Relaxed structures: Ir

In pure Ir, a fraction x of the Ir atoms was replaced by Cu. Every composition used one cell of 4 atoms, and the atoms and the lattice relaxed.

CuIr3 (Pm-3m), relaxed in LDA (Quantum ESPRESSO):
{"group": "Pm-3m", "cell": {"a": 3.762}, "sites": [["Cu", "1a", 0, 0, 0], ["Ir", "3c", 0, 0.5, 0.5]]}

Cu3Ir (Pm-3m), relaxed in LDA (Quantum ESPRESSO):
{"group": "Pm-3m", "cell": {"a": 3.608}, "sites": [["Cu", "3d", 0, 0, 0.5], ["Ir", "1b", 0.5, 0.5, 0.5]]}
